Relaxed structures: SnS

In strained SnS, one S atom in 16 was replaced by P, Cl or Br. All runs used one cell of 32 atoms, in which the atoms and the lattice normal to the strained plane relaxed.

SnS (Pnma), under +2.4% of biaxial strain in the (100) plane, relaxed in rVV10:
{"group": "Pnma", "cell": {"a": 11.332, "b": 4.162, "c": 4.541}, "sites": [["S", "4c", 0.1482, 0.25, 0.5189], ["Sn", "4c", 0.1203, 0.75, 0.1386]]}

P substituting for S in SnS (Pnma), under +2.4% of biaxial strain in the (100) plane, 1 in 16, relaxed in rVV10:
32
Lattice="0 9.0821 0.0346 8.3242 4.5411 0.0173 0 -0.0429 -11.2309" pbc="T T T"
Sn 3.098 3.863 -9.863
Sn 7.284 8.402 -9.853
Sn 3.145 8.404 -9.845
Sn 7.284 12.778 -9.762
S 1.036 2.153 -9.566
S 1.08 6.606 -9.597
S 5.164 11.147 -9.579
S 5.207 6.694 -9.549
P 7.284 4.227 -7.181
S 3.138 4.384 -7.245
S 3.105 8.925 -7.228
S 7.284 8.988 -7.231
Sn 1.048 6.149 -6.955
Sn 1.002 1.496 -6.929
Sn 5.242 6.037 -6.911
Sn 5.195 10.69 -6.938
Sn 3.09 2.914 -4.286
Sn 3.153 7.455 -4.269
Sn 7.284 7.487 -4.295
Sn 7.284 12.132 -4.252
S 1.03 4.667 -3.976
S 5.213 9.208 -3.958
S 5.178 4.672 -3.929
S 1.065 9.213 -3.912
S 3.101 2.378 -1.643
S 3.142 6.919 -1.625
S 7.284 6.942 -1.642
S 7.284 11.503 -1.612
Sn 1.015 0.676 -1.29
Sn 1.045 5.208 -1.344
Sn 5.228 5.217 -1.273
Sn 5.198 9.749 -1.326

Cl substituting for S in SnS (Pnma), under +2.4% of biaxial strain in the (100) plane, 1 in 16, relaxed in rVV10:
32
Lattice="0 9.082 0.0054 8.3242 4.541 0.0027 0 -0.0068 -11.3636" pbc="T T T"
Sn 7.284 12.795 -10.266
Sn 3.135 3.876 -10.03
Sn 3.108 8.417 -10.027
Sn 7.284 8.387 -9.977
S 1.07 2.126 -9.659
S 1.041 6.645 -9.692
S 5.173 6.667 -9.657
S 5.202 11.186 -9.69
S 3.064 4.412 -7.357
Cl 7.284 4.452 -7.355
S 3.179 8.953 -7.355
S 7.284 8.928 -7.337
Sn 1.236 1.766 -7.042
Sn 1.002 6.164 -7.037
Sn 5.007 6.308 -7.039
Sn 5.241 10.705 -7.034
Sn 3.14 2.94 -4.286
Sn 3.103 7.481 -4.283
Sn 7.284 7.457 -4.319
Sn 7.284 12.013 -4.249
S 1.044 4.674 -3.993
S 5.216 4.68 -3.997
S 1.027 9.221 -3.995
S 5.199 9.215 -3.991
S 3.123 2.384 -1.655
S 3.12 6.925 -1.653
S 7.284 6.945 -1.666
S 7.284 11.442 -1.587
Sn 1.042 0.67 -1.378
Sn 1.064 5.137 -1.353
Sn 5.202 5.211 -1.375
Sn 5.179 9.678 -1.351

Br substituting for S in SnS (Pnma), under +2.4% of biaxial strain in the (100) plane, 1 in 16, relaxed in rVV10:
32
Lattice="0 9.082 0.0083 8.3242 4.541 0.0042 0 -0.0106 -11.4174" pbc="T T T"
Sn 7.284 12.739 -10.389
Sn 3.148 3.882 -10.081
Sn 3.095 8.423 -10.077
Sn 7.284 8.394 -10.015
S 1.083 2.143 -9.707
S 1.048 6.616 -9.746
S 5.161 6.684 -9.703
S 5.195 11.157 -9.742
S 3.077 4.411 -7.403
Br 7.284 4.438 -7.35
S 7.284 8.908 -7.369
S 3.166 8.952 -7.399
Sn 1.288 1.844 -7.089
Sn 1.007 6.15 -7.083
Sn 4.956 6.385 -7.084
Sn 5.236 10.691 -7.079
Sn 3.152 2.935 -4.29
Sn 3.091 7.476 -4.285
Sn 7.284 7.454 -4.327
Sn 7.284 12.003 -4.237
S 1.05 4.671 -4.006
S 5.219 4.679 -3.989
S 1.024 9.22 -3.985
S 5.193 9.212 -4.002
S 3.127 2.384 -1.66
S 3.117 6.925 -1.656
S 7.284 6.957 -1.669
S 7.284 11.408 -1.579
Sn 1.043 0.678 -1.379
Sn 1.077 5.11 -1.363
Sn 5.2 5.219 -1.375
Sn 5.167 9.651 -1.359
